Relaxed structures: BaPdAs2

In BaPdAs2, every Pd atom was replaced by Ni, Cu, Pt or Au. Each began in the structure of BaPdAs2, and the atoms and the lattice relaxed within its symmetry.

BaPdAs2 (Cmcm), relaxed in r2SCAN (our DFT code):
{"group": "Cmcm", "cell": {"a": 4.711, "b": 17.329, "c": 4.629}, "sites": [["As", "4c", 0, 0.2504, 0.75], ["As", "4c", 0, 0.4624, 0.25], ["Ba", "4c", 0, 0.1053, 0.25], ["Pd", "4c", 0, 0.3127, 0.25]]}

BaPdAs2 (Cmcm), relaxed in optB88-vdW (CP2K):
{"group": "Cmcm", "cell": {"a": 4.756, "b": 17.581, "c": 4.723}, "sites": [["As", "4c", 0, 0.2508, 0.75], ["As", "4c", 0, 0.4621, 0.25], ["Ba", "4c", 0, 0.1054, 0.25], ["Pd", "4c", 0, 0.3134, 0.25]]}

BaNiAs2 (Cmcm), relaxed in PBEsol (our DFT code):
{"group": "Cmcm", "cell": {"a": 4.566, "b": 16.576, "c": 4.395}, "sites": [["As", "4c", 0, 0.2502, 0.75], ["As", "4c", 0, 0.4549, 0.25], ["Ba", "4c", 0, 0.1051, 0.25], ["Ni", "4c", 0, 0.3104, 0.25]]}

BaNiAs2 (Cmcm), relaxed in HSE06 (our DFT code):
{"group": "Cmcm", "cell": {"a": 4.586, "b": 16.818, "c": 4.436}, "sites": [["As", "4c", 0, 0.251, 0.75], ["As", "4c", 0, 0.4586, 0.25], ["Ba", "4c", 0, 0.1056, 0.25], ["Ni", "4c", 0, 0.3068, 0.25]]}

BaCuAs2 (Cmcm), relaxed in PBEsol (our DFT code):
{"group": "Cmcm", "cell": {"a": 4.627, "b": 16.81, "c": 4.51}, "sites": [["As", "4c", 0, 0.2497, 0.75], ["As", "4c", 0, 0.4629, 0.25], ["Ba", "4c", 0, 0.1053, 0.25], ["Cu", "4c", 0, 0.3148, 0.25]]}

BaCuAs2 (Cmcm), relaxed in HSE06 (our DFT code):
{"group": "Cmcm", "cell": {"a": 4.739, "b": 17.222, "c": 4.482}, "sites": [["As", "4c", 0, 0.2495, 0.75], ["As", "4c", 0, 0.4635, 0.25], ["Ba", "4c", 0, 0.1052, 0.25], ["Cu", "4c", 0, 0.3154, 0.25]]}

BaPtAs2 (Cmcm), unstable to distortion according to a learned potential, relaxed in r2SCAN (our DFT code):
{"group": "Cmcm", "cell": {"a": 4.691, "b": 17.178, "c": 4.667}, "sites": [["As", "4c", 0, 0.2518, 0.75], ["As", "4c", 0, 0.4611, 0.25], ["Ba", "4c", 0, 0.1046, 0.25], ["Pt", "4c", 0, 0.3112, 0.25]]}

BaPtAs2 (Cmcm), unstable to distortion according to a learned potential, relaxed in HSE06 (our DFT code):
{"group": "Cmcm", "cell": {"a": 4.694, "b": 17.171, "c": 4.601}, "sites": [["As", "4c", 0, 0.2505, 0.75], ["As", "4c", 0, 0.4614, 0.25], ["Ba", "4c", 0, 0.1054, 0.25], ["Pt", "4c", 0, 0.3115, 0.25]]}

BaAuAs2 (Cmcm), relaxed in PBEsol (our DFT code):
{"group": "Cmcm", "cell": {"a": 4.77, "b": 17.281, "c": 4.701}, "sites": [["As", "4c", 0, 0.2492, 0.75], ["As", "4c", 0, 0.4683, 0.25], ["Au", "4c", 0, 0.318, 0.25], ["Ba", "4c", 0, 0.1055, 0.25]]}

BaAuAs2 (Cmcm), relaxed in HSE06 (our DFT code):
{"group": "Cmcm", "cell": {"a": 4.739, "b": 17.514, "c": 4.8}, "sites": [["As", "4c", 0, 0.2507, 0.25], ["As", "4c", 0, 0.4707, 0.75], ["Au", "4c", 0, 0.3194, 0.75], ["Ba", "4c", 0, 0.1049, 0.75]]}

BaAuAs2 (Cmcm), relaxed in optB88-vdW (CP2K):
{"group": "Cmcm", "cell": {"a": 4.823, "b": 17.812, "c": 4.876}, "sites": [["As", "4c", 0, 0.2505, 0.25], ["As", "4c", 0, 0.4688, 0.75], ["Au", "4c", 0, 0.3184, 0.75], ["Ba", "4c", 0, 0.1057, 0.75]]}

BaCuAs2 (Cmcm), held on the lattice of BaPdAs2, relaxed in r2SCAN (our DFT code):
{"group": "Cmcm", "cell": {"a": 4.712, "b": 17.334, "c": 4.628}, "sites": [["As", "4c", 0, 0.2501, 0.75], ["As", "4c", 0, 0.4638, 0.25], ["Ba", "4c", 0, 0.1053, 0.25], ["Cu", "4c", 0, 0.3115, 0.25]]}

BaCuAs2 (Cmcm), held on the lattice of BaPdAs2, relaxed in PBEsol (our DFT code):
{"group": "Cmcm", "cell": {"a": 4.635, "b": 17.133, "c": 4.579}, "sites": [["As", "4c", 0, 0.25, 0.75], ["As", "4c", 0, 0.4634, 0.25], ["Ba", "4c", 0, 0.1057, 0.25], ["Cu", "4c", 0, 0.3141, 0.25]]}

BaCuAs2 (Cmcm), held on the lattice of BaPdAs2, relaxed in HSE06 (our DFT code):
{"group": "Cmcm", "cell": {"a": 4.696, "b": 17.373, "c": 4.571}, "sites": [["As", "4c", 0, 0.2497, 0.75], ["As", "4c", 0, 0.4639, 0.25], ["Ba", "4c", 0, 0.1057, 0.25], ["Cu", "4c", 0, 0.3145, 0.25]]}
